Crystal record: Li3AgPd2H4 (Amm2)

Li3AgPd2H4 was modelled from Li2PdH2 (I4/mmm) by replacing 25% of the Li by Ag in an ordered pattern.

We optimised the atoms and lattice with plane-wave r2SCAN in VASP, keeping the symmetry. For comparison we relaxed it with PBE (VASP) and the machine-learned potential PET-MAD-S 1.6.

Computing times, on virtual CPUs of a shared server
Method | k-points | One run
r2SCAN (VASP) | 7×7×7 | not given
r2SCAN (GPAW) | 7×7×7 | 3.2 min on 8 CPUs
PBE (VASP) | 7×7×7 | not given
PET-MAD-S 1.6 | n/a | under 1 s on 1 CPU
One run is the wall time to compute the 10-atom cell from scratch, at fixed geometry with those k-points, plus any analysis of its bands, orbitals and charges, which differs between methods.

The density of states is a broadened average over interpolated bands, and can be 20% or more from the value at the Fermi level itself.

The crystal is orthorhombic (Amm2). Its primitive cell in POSCAR format:
Li3AgPd2H4
1.0
-3.1157 3.1157 0
-3.1291 -3.1291 0
-1.5646 -1.5646 5.2623
H Ag Li Pd
4 1 3 2
Direct
0.5 0.6603 0.6794
0 0.1645 0.6709
0 0.8448 0.3104
0.5 0.3401 0.3199
0.5 0.8382 0.3235
0 0.354 0.292
0 0.6474 0.7053
0.5 0.146 0.7079
0 0.0046 0.9907
0.5 0.5001 0.9999

Property | Method and value
Formation energy (eV/atom) | r2SCAN gives −0.343, PBE gives −0.310, PET-MAD-S 1.6 gives −0.317
Volume per atom (Å³) | r2SCAN gives 10.26, PBE gives 10.48, PET-MAD-S 1.6 gives 10.28
Bulk modulus (GPa) | PBE gives 55, PET-MAD-S 1.6 gives 54
Density of states within 0.4 eV of E_F (states/eV per atom) | r2SCAN gives 0.09, PBE gives 0.11
Shear modulus (GPa) | PBE gives 25, PET-MAD-S 1.6 gives 25
Debye temperature from elasticity (K) | PBE gives 326, PET-MAD-S 1.6 gives 324

It has no band gap in r2SCAN.

At 0 K, PBE finds no imaginary vibration at the zone centre. Its r2SCAN energy of mixing from Li2PdH2 and Ag2PdH2 in the I4/mmm structure is −4 meV/atom.